Computed properties of YAl4N5 (C2/m)

YAl4N5 was modelled from YSc4N5 (C2/m; itself made from ScN by substitution) by replacing Sc by Al.

Method
The geometry is from PBEsol (VASP, 520 eV cutoff) under symmetry constraints. Values from the machine-learned potential PET-OMat-S follow a separate relaxation.

Computing times, on virtual CPUs of a shared server
Method | k-points | One run
PBEsol (VASP) | 8×8×8 | 3.1 min on 2 CPUs
revTPSS (VASP) | 8×8×8 | 13 min on 2 CPUs
PET-OMat-S | n/a | under 1 s on 1 CPU
One run is the wall time to compute the 10-atom cell from scratch, at fixed geometry with those k-points, plus any analysis of its bands, orbitals and charges, which differs between methods.

Structure
data_YAl4N5
_symmetry_space_group_name_H-M 'C2/m'
_symmetry_Int_Tables_number 12
_cell_length_a 9.862
_cell_length_b 2.982
_cell_length_c 7.473
_cell_angle_alpha 90
_cell_angle_beta 118.38
_cell_angle_gamma 90
loop_
_atom_site_label
_atom_site_fract_x
_atom_site_fract_y
_atom_site_fract_z
N1 0.6031 0 0.3685
N2 0 0 0
N3 0.7877 0 0.1795
Al1 0.1837 0 0.2729
Al2 0.3971 0 0.0924
Y1 0 0 0.5

Y has 6 N at 2.27 to 2.31 Å; Al has 6 N at 1.98 to 2.50 Å.

Stability
At 0 K, PET-OMat-S finds no imaginary vibration in a supercell of 80 atoms.

Properties
Band gap (eV): PBEsol gives 1.75
Formation energy (eV/atom): PBEsol gives −1.337, PET-OMat-S gives −1.220
Volume per atom (Å³): PBEsol gives 9.67, PET-OMat-S gives 9.93
Bulk modulus (GPa): PET-OMat-S gives 149
Harmonic-mean electron mass (m_e): PBEsol gives 0.484
Harmonic-mean hole mass (m_e): PBEsol gives 0.51

In PBEsol the gap is indirect; the valence edge is mainly N p; the conduction edge is mainly Y d.